Relaxed structures: TiMo3N4

Biaxial strain was applied to TiMo3N4 in the (0001) plane. Positive strain is tensile. The atoms and the rest of the lattice relaxed, so that the only stress is the imposed one.

TiMo3N4 (P-3m1), relaxed in LDA (GPAW):
{"group": "P-3m1", "cell": {"a": 2.811, "c": 11.097}, "sites": [["Mo", "1a", 0, 0, 0], ["Mo", "2c", 0, 0, 0.2526], ["N", "2d", "1/3", "2/3", 0.1303], ["N", "2d", "1/3", "2/3", 0.3739], ["Ti", "1b", 0, 0, 0.5]]}

TiMo3N4 (P-3m1), -2% biaxial strain in the (0001) plane, relaxed in LDA (GPAW):
{"group": "P-3m1", "cell": {"a": 2.755, "c": 11.213}, "sites": [["Mo", "1a", 0, 0, 0], ["Mo", "2c", 0, 0, 0.2529], ["N", "2d", "1/3", "2/3", 0.1305], ["N", "2d", "1/3", "2/3", 0.3739], ["Ti", "1b", 0, 0, 0.5]]}

TiMo3N4 (P-3m1), -1% biaxial strain in the (0001) plane, relaxed in LDA (GPAW):
{"group": "P-3m1", "cell": {"a": 2.783, "c": 11.155}, "sites": [["Mo", "1a", 0, 0, 0], ["Mo", "2c", 0, 0, 0.2527], ["N", "2d", "1/3", "2/3", 0.1304], ["N", "2d", "1/3", "2/3", 0.3739], ["Ti", "1b", 0, 0, 0.5]]}

TiMo3N4 (P-3m1), +1% biaxial strain in the (0001) plane, relaxed in LDA (GPAW):
{"group": "P-3m1", "cell": {"a": 2.839, "c": 11.038}, "sites": [["Mo", "1a", 0, 0, 0], ["Mo", "2c", 0, 0, 0.2524], ["N", "2d", "1/3", "2/3", 0.1301], ["N", "2d", "1/3", "2/3", 0.374], ["Ti", "1b", 0, 0, 0.5]]}

TiMo3N4 (P-3m1), +2% biaxial strain in the (0001) plane, relaxed in LDA (GPAW):
{"group": "P-3m1", "cell": {"a": 2.867, "c": 10.976}, "sites": [["Mo", "1a", 0, 0, 0], ["Mo", "2c", 0, 0, 0.2522], ["N", "2d", "1/3", "2/3", 0.1299], ["N", "2d", "1/3", "2/3", 0.3741], ["Ti", "1b", 0, 0, 0.5]]}

TiMo3N4 (P-3m1), +2% biaxial strain in the (0001) plane, other dimensions held, relaxed in LDA (GPAW):
{"group": "P-3m1", "cell": {"a": 2.867, "c": 11.097}, "sites": [["Mo", "1a", 0, 0, 0], ["Mo", "2c", 0, 0, 0.2521], ["N", "2d", "1/3", "2/3", 0.13], ["N", "2d", "1/3", "2/3", 0.3734], ["Ti", "1b", 0, 0, 0.5]]}
